Relaxed structures: AuSbSSe

In AuSbSSe at 3 GPa, every Sb atom was replaced by P, As or Bi. Each began in the structure of AuSbSSe, and the atoms and the lattice relaxed at 3 GPa within its symmetry.

AuPSSe (R3m), at 3 GPa, relaxed in PBEsol (VASP):
{"group": "R3m", "cell": {"a": 3.518, "c": 22.322}, "sites": [["Au", "3a", 0, 0, 0.0746], ["P", "3a", 0, 0, 0.581], ["S", "3a", 0, 0, 0.9733], ["Se", "3a", 0, 0, 0.1819]]}

AuAsSSe (R3m), at 3 GPa, relaxed in PBEsol (VASP):
{"group": "R3m", "cell": {"a": 3.697, "c": 22.512}, "sites": [["As", "3a", 0, 0, 0.47], ["Au", "3a", 0, 0, 0.9637], ["S", "3a", 0, 0, 0.8639], ["Se", "3a", 0, 0, 0.0692]]}

AuBiSSe (R3m), at 3 GPa, relaxed in PBEsol (VASP):
{"group": "R3m", "cell": {"a": 4.094, "c": 22.98}, "sites": [["Au", "3a", 0, 0, 0.9637], ["Bi", "3a", 0, 0, 0.4703], ["S", "3a", 0, 0, 0.8665], ["Se", "3a", 0, 0, 0.0664]]}
